Relaxed structures: Nb2CuZn3

Films of Nb2CuZn3 with (10-10) faces were cut to different thicknesses. Each has the bulk's composition, and bare surfaces. Indices refer to the conventional cell of the ordered crystal (P63/mmc). The in-plane lattice was held at the bulk's, and all atoms relaxed.

Nb2CuZn3 (P63/mmc), relaxed in PBEsol:
{"group": "P6_3/mmc", "cell": {"a": 5.001, "c": 7.844}, "sites": [["Cu", "2a", 0, 0, 0], ["Nb", "4f", "1/3", "2/3", 0.0683], ["Zn", "6h", 0.1703, 0.3405, 0.75]]}

Nb2CuZn3 (P63/mmc), relaxed in r2SCAN+rVV10:
{"group": "P6_3/mmc", "cell": {"a": 5.013, "c": 7.88}, "sites": [["Cu", "2a", 0, 0, 0], ["Nb", "4f", "1/3", "2/3", 0.0675], ["Zn", "6h", 0.1699, 0.3399, 0.75]]}

The (10-10) surface of Nb2CuZn3 (P63/mmc), 4.3 Å film, relaxed in r2SCAN:
12
Lattice="5.0319 0 0 0 7.9014 0 0 0 15.9501" pbc="T T F"
Zn 2.516 1.975 6.584
Nb 0 0.538 6.882
Nb 0 3.413 6.882
Zn 1.246 5.926 6.94
Zn 3.786 5.926 6.94
Cu 2.516 0 7.975
Cu 2.516 3.951 7.975
Zn 1.246 1.975 9.01
Zn 3.786 1.975 9.01
Nb 0 4.488 9.068
Nb 0 7.364 9.068
Zn 2.516 5.926 9.366

The (10-10) surface of Nb2CuZn3 (P63/mmc), 4.3 Å film, relaxed in PBEsol:
12
Lattice="5.0015 0 0 0 7.8438 0 0 0 15.9501" pbc="T T F"
Zn 2.501 1.961 6.568
Nb 0 0.541 6.894
Nb 0 3.381 6.894
Zn 1.24 5.883 6.932
Zn 3.762 5.883 6.932
Cu 2.501 0 7.975
Cu 2.501 3.922 7.975
Zn 1.24 1.961 9.018
Zn 3.762 1.961 9.018
Nb 0 4.463 9.056
Nb 0 7.303 9.056
Zn 2.501 5.883 9.383

The (10-10) surface of Nb2CuZn3 (P63/mmc), 8.7 Å film, relaxed in r2SCAN:
24
Lattice="5.0319 0 0 0 7.9014 0 0 0 20.2815" pbc="T T F"
Zn 2.516 1.975 6.397
Nb 0 0.713 6.734
Nb 0 3.238 6.734
Zn 1.223 5.926 7.175
Zn 3.809 5.926 7.175
Cu 2.516 0.011 7.903
Cu 2.516 3.94 7.903
Zn 1.272 1.975 8.815
Zn 3.76 1.975 8.815
Nb 0 4.451 9.365
Zn 2.516 5.926 9.39
Nb 0 7.401 9.365
Nb 2.516 0.501 10.917
Zn 0 1.975 10.892
Nb 2.516 3.45 10.917
Zn 1.244 5.926 11.467
Zn 3.788 5.926 11.467
Cu 0 3.961 12.378
Cu 0 7.891 12.378
Zn 1.293 1.975 13.107
Zn 3.738 1.975 13.107
Nb 2.516 4.663 13.547
Nb 2.516 7.189 13.547
Zn 0 5.926 13.885

The (10-10) surface of Nb2CuZn3 (P63/mmc), 8.7 Å film, relaxed in PBEsol:
24
Lattice="5.0015 0 0 0 7.8438 0 0 0 20.2815" pbc="T T F"
Zn 2.501 1.961 6.403
Nb 0 0.703 6.766
Nb 0 3.219 6.766
Zn 1.212 5.883 7.175
Zn 3.789 5.883 7.175
Cu 2.501 0.013 7.923
Cu 2.501 3.909 7.923
Zn 1.263 1.961 8.827
Zn 3.739 1.961 8.827
Nb 0 4.423 9.369
Zn 2.501 5.883 9.389
Nb 0 7.343 9.369
Nb 2.501 0.501 10.912
Zn 0 1.961 10.893
Nb 2.501 3.421 10.912
Zn 1.238 5.883 11.454
Zn 3.764 5.883 11.454
Cu 0 3.935 12.359
Cu 0 7.831 12.359
Zn 1.289 1.961 13.107
Zn 3.713 1.961 13.107
Nb 2.501 4.625 13.515
Nb 2.501 7.141 13.515
Zn 0 5.883 13.879

The (10-10) surface of Nb2CuZn3 (P63/mmc), 13.0 Å film, relaxed in r2SCAN:
36
Lattice="5.0319 0 0 0 7.9014 0 0 0 24.613" pbc="T T F"
Zn 2.516 1.975 6.373
Nb 0 0.713 6.716
Nb 0 3.237 6.716
Zn 1.223 5.926 7.186
Zn 3.809 5.926 7.186
Cu 2.516 0.006 7.888
Cu 2.516 3.944 7.888
Zn 1.268 1.975 8.782
Zn 3.764 1.975 8.782
Nb 0 4.453 9.368
Zn 2.516 5.926 9.421
Nb 0 7.399 9.368
Nb 2.516 0.53 10.862
Zn 0 1.975 10.864
Nb 2.516 3.421 10.862
Zn 1.282 5.926 11.538
Zn 3.75 5.926 11.538
Cu 0 0 12.306
Cu 0 3.951 12.306
Zn 1.282 1.975 13.075
Zn 3.75 1.975 13.075
Zn 0 5.926 13.748
Nb 2.516 4.481 13.751
Nb 2.516 7.371 13.751
Nb 0 0.502 15.245
Zn 2.516 1.975 15.192
Nb 0 3.449 15.245
Zn 1.268 5.926 15.831
Zn 3.764 5.926 15.831
Cu 2.516 3.957 16.725
Cu 2.516 7.895 16.725
Zn 1.223 1.975 17.427
Zn 3.809 1.975 17.427
Nb 0 4.664 17.897
Nb 0 7.188 17.897
Zn 2.516 5.926 18.24

The (10-10) surface of Nb2CuZn3 (P63/mmc), 13.0 Å film, relaxed in PBEsol:
36
Lattice="5.0015 0 0 0 7.8438 0 0 0 24.613" pbc="T T F"
Zn 2.501 1.961 6.391
Nb 0 0.707 6.758
Nb 0 3.215 6.758
Zn 1.212 5.883 7.2
Zn 3.789 5.883 7.2
Cu 2.501 0.007 7.92
Cu 2.501 3.915 7.92
Zn 1.26 1.961 8.807
Zn 3.741 1.961 8.807
Nb 0 4.428 9.388
Zn 2.501 5.883 9.434
Nb 0 7.338 9.388
Nb 2.501 0.528 10.875
Zn 0 1.961 10.873
Nb 2.501 3.394 10.875
Zn 1.276 5.883 11.54
Zn 3.726 5.883 11.54
Cu 0 0 12.306
Cu 0 3.922 12.306
Zn 1.276 1.961 13.073
Zn 3.726 1.961 13.073
Nb 2.501 4.45 13.738
Zn 0 5.883 13.74
Nb 2.501 7.316 13.738
Nb 0 0.506 15.225
Zn 2.501 1.961 15.179
Nb 0 3.416 15.225
Zn 1.26 5.883 15.806
Zn 3.741 5.883 15.806
Cu 2.501 3.929 16.693
Cu 2.501 7.836 16.693
Zn 1.212 1.961 17.413
Zn 3.789 1.961 17.413
Nb 0 4.629 17.855
Nb 0 7.137 17.855
Zn 2.501 5.883 18.222

The (10-10) surface of Nb2CuZn3 (P63/mmc), 13.0 Å film, relaxed in r2SCAN+rVV10:
36
Lattice="5.0128 0 0 0 7.8793 0 0 0 24.613" pbc="T T F"
Zn 2.506 1.97 6.392
Nb 0 0.706 6.728
Nb 0 3.234 6.728
Zn 1.219 5.909 7.198
Zn 3.794 5.909 7.198
Cu 2.506 0.007 7.908
Cu 2.506 3.933 7.908
Zn 1.262 1.97 8.792
Zn 3.751 1.97 8.792
Nb 0 4.44 9.38
Zn 2.506 5.909 9.43
Nb 0 7.379 9.38
Nb 2.506 0.527 10.868
Zn 0 1.97 10.869
Nb 2.506 3.413 10.868
Zn 1.277 5.909 11.542
Zn 3.736 5.909 11.542
Cu 0 0 12.306
Cu 0 3.94 12.306
Zn 1.277 1.97 13.071
Zn 3.736 1.97 13.071
Nb 2.506 4.467 13.745
Zn 0 5.909 13.744
Nb 2.506 7.352 13.745
Nb 0 0.5 15.233
Zn 2.506 1.97 15.183
Nb 0 3.44 15.233
Zn 1.262 5.909 15.821
Zn 3.751 5.909 15.821
Cu 2.506 3.946 16.705
Cu 2.506 7.873 16.705
Zn 1.219 1.97 17.415
Zn 3.794 1.97 17.415
Nb 0 4.646 17.885
Nb 0 7.173 17.885
Zn 2.506 5.909 18.221
